Relaxed structures: Cs2SnBr3I3

The amount of S in Cs2SnBr3I3 was varied, by putting it in place of one I atom (site 2 of 2) in cells of 36 and 18 atoms. In each cell the atoms and the lattice relaxed.

S substituting for I (site 2 of 2) in Cs2SnBr3I3 (Fmm2), 8.33% S, relaxed in PBE (VASP):
36
Lattice="-0.0015 -12.3406 0.0006 0.0232 -0.0006 11.482 -11.3053 -6.172 5.7188" pbc="T T T"
Cs -2.822 -8.965 2.701
Cs -2.822 -3.389 2.698
S -7.383 -12.343 4.308
I -2.802 -12.35 4.785
I -8.497 -6.173 5.538
Sn -5.393 -12.337 5.749
I -2.693 -6.171 5.695
Br -5.412 -15.046 5.815
Br -5.398 -9.626 5.77
I -9.032 -12.346 6.217
Br -5.456 -12.314 8.314
Br -11.14 -6.171 8.382
I -11.193 -12.348 8.476
I -5.602 -6.176 8.486
I -0.253 -12.345 8.56
Cs -2.714 -9.107 8.594
Cs -2.71 -3.241 8.601
Cs -8.454 -15.632 8.677
Cs -8.457 -9.055 8.677
I -2.67 -6.177 11.349
Sn -5.6 -6.174 11.432
Br -11.11 -15.101 11.502
I -8.147 -12.347 11.48
Sn -0.069 -12.343 11.471
Br -11.105 -9.59 11.497
Br -0.042 -9.636 11.469
Br -5.605 -8.927 11.463
I -8.525 -6.172 11.49
Br -5.601 -3.421 11.458
Br -0.038 -2.71 11.475
Sn -11.062 -12.345 11.595
I -2.951 -12.345 11.692
Br -5.54 -6.171 14.141
Cs -8.47 -15.581 14.239
Cs -8.464 -9.106 14.238
Br -11.129 -12.342 14.261

S substituting for I (site 2 of 2) in Cs2SnBr3I3 (Fmm2), 16.7% S, spin-polarized, relaxed in PBE (VASP):
18
Lattice="-0.0377 6.0778 -5.7228 0.0377 6.0778 5.7228 11.2703 0 0.0725" pbc="T T T"
Sn -0.008 6.084 -5.684
I 8.356 6.084 -5.579
Br 0.04 6.084 -3.046
Cs 2.87 3.055 -2.81
Cs 2.87 9.113 -2.81
S 4.811 6.084 -2.203
I 8.54 6.084 -0.276
I 2.922 0.006 0.016
Br 0.013 2.697 0.018
I 2.6 6.084 0
Sn 5.727 6.084 0.027
Br 0.013 9.471 0.018
Br 5.709 3.36 0.194
Br 5.709 8.808 0.194
Br 5.694 6.084 2.658
I 0.068 6.084 2.85
Cs 8.462 3.127 2.877
Cs 8.462 9.04 2.877
